Al3Zn2Sn (P4/mmm)

Al3Zn2Sn was modelled from Mg3Zn2Sn (P4/mmm) by replacing Mg by Al.

How was it computed?
r2SCAN: meta-GGA DFT (our DFT code), gave the structure
HSE06: hybrid DFT (our DFT code), relaxed for itself
PBEsol: plane-wave DFT (our DFT code), relaxed for itself

Computing times, on virtual CPUs of a shared AMD EPYC server
Method | k-points | One run
r2SCAN (our DFT code) | 12×12×4 | 40 s on 1 CPU
r2SCAN (GPAW) | 12×12×4 | not given
PBEsol (our DFT code) | 12×12×4 | 29 s on 1 CPU
r2SCAN+SOC (our DFT code) | 12×12×4 | 59 s on 1 CPU
HSE06 (our DFT code) | 10×10×3 | 54 s on 2 CPUs
One run is the wall time to compute the 6-atom cell from scratch, at fixed geometry with those k-points, plus any analysis of its bands, orbitals and charges, which differs between methods.

A machine-learned potential finds that this structure, once disturbed, distorts and gains at least 26 meV per atom. HSE06 tends to make a metal's bands too wide and its moments too large, so a GGA is often nearer to measurement. The density of states is a broadened average over interpolated bands, and can be 20% or more from the value at the Fermi level itself.

What does the calculation predict?
Property | r2SCAN | HSE06 | PBEsol
Formation energy (eV/atom) | 0.180 | 0.142 | 0.103
Volume per atom (Å³) | 17.49 | 18.20 | 17.49
Bulk modulus (GPa) | n/a | n/a | 70
Density of states at E_F (states/eV per atom) | 0.40 | 0.32 | 0.44
Highest phonon at Γ (cm⁻¹) | n/a | 223 | 226

It has no band gap in r2SCAN. It has none in HSE06 either.

What is known of its stability?
At 0 K, PBEsol finds a vibration that is very soft or unstable, though SOGGA in the program VASP finds no imaginary vibration at the zone centre. In r2SCAN it is unstable against its elements.

Where are the atoms?
The crystal is tetragonal (P4/mmm). Its primitive cell in JSON:
{"lattice_angstrom": [[2.9746, 0.0, 0.0], [0.0, 2.9746, 0.0], [0.0, 0.0, 11.8582]], "species": ["Al", "Al", "Al", "Zn", "Zn", "Sn"], "fractional": [[0.0, 0.0, 0.0], [0.0, 0.0, 0.2995], [0.0, 0.0, 0.7005], [0.5, 0.5, 0.1506], [0.5, 0.5, 0.8494], [0.5, 0.5, 0.5]]}